Crystal record: Ni2Zr3Ge4 (C2/m)

The starting structure is a calculated one from the Alexandria database (agm005646590).

Structure relaxed by r2SCAN in our DFT code. Also run on that structure: the hybrid HSE06 (our DFT code). Relaxed separately: PBEsol (our DFT code) and the machine-learned potential PET-OMat-S.

Computing times, on virtual CPUs of a shared AMD EPYC server
Method | k-points | One run
r2SCAN (our DFT code) | 8×8×4 | 1.7 min on 1 CPU
r2SCAN (GPAW) | 8×8×4 | not given
PBEsol (our DFT code) | 8×8×4 | 69 s on 1 CPU
r2SCAN+rVV10 (our DFT code) | 8×8×4 | 76 s on 1 CPU
HSE06 (our DFT code) | 8×8×4 | 89 s on 8 CPUs
HSEsol (our DFT code) | 8×8×4 | 1.9 min on 8 CPUs
PET-OMat-S | n/a | under 1 s on 1 CPU
One run is the wall time to compute the 9-atom cell from scratch, at fixed geometry with those k-points, plus any analysis of its bands, orbitals and charges, which differs between methods.

The properties listed below are for a state with no moment on Ni. HSE06 tends to make a metal's bands too wide and its moments too large, so a GGA is often nearer to measurement. The density of states is a broadened average over interpolated bands, and can be 20% or more from the value at the Fermi level itself.

data_Ni2Zr3Ge4
_symmetry_space_group_name_H-M 'C2/m'
_symmetry_Int_Tables_number 12
_cell_length_a 10.083
_cell_length_b 3.999
_cell_length_c 7.742
_cell_angle_alpha 90
_cell_angle_beta 108.62
_cell_angle_gamma 90
loop_
_atom_site_label
_atom_site_fract_x
_atom_site_fract_y
_atom_site_fract_z
Ni1 0.3118 0 0.6344
Ge1 0.0848 0 0.3983
Ge2 0.7083 0 0.0767
Zr1 0 0 0
Zr2 0.3736 0 0.3067

Property | Method and value
Formation energy (eV/atom) | r2SCAN gives −0.707, PBEsol gives −0.753, PET-OMat-S gives −0.676
Volume per atom (Å³) | r2SCAN gives 16.44, PBEsol gives 16.11, PET-OMat-S gives 16.72
Bulk modulus (GPa) | PBEsol gives 148, PET-OMat-S gives 138
Density of states at E_F (states/eV per atom) | r2SCAN gives 0.47, HSE06 gives 0.35, PBEsol gives 0.50
Shear modulus (GPa) | PBEsol gives 59, PET-OMat-S gives 65
Debye temperature from elasticity (K) | PBEsol gives 363, PET-OMat-S gives 381

It has no band gap in r2SCAN, and the states at the Fermi level are mainly Zr d and Ni d. It has none in HSE06 or HSEsol either.

At 0 K, PBEsol finds no imaginary vibration at the zone centre.